Relaxed structures: Mo2CoS4

Films of Mo2CoS4 were cut with (001) or (100) faces. Each has the bulk's composition, and bare surfaces. The in-plane lattice was held at the bulk's, and all atoms relaxed.

The (100) surface of Mo2CoS4 (C2/m), 11.3 Å film, relaxed in PBE (VASP):
14
Lattice="3.2009 0 0 0 5.9205 0 0 0 24.0115" pbc="T T F"
Mo 0 5.657 6.859
S 0 1.72 7.815
S 1.6 4.414 7.862
Co 1.6 2.606 9.147
S 1.6 0.49 10.293
S 0 3.432 10.658
Mo 0 5.722 11.921
Mo 1.6 2.062 12.091
S 1.6 4.351 13.354
S 0 1.373 13.719
Co 0 5.178 14.865
S 0 3.369 16.15
S 1.6 0.143 16.196
Mo 1.6 2.127 17.153
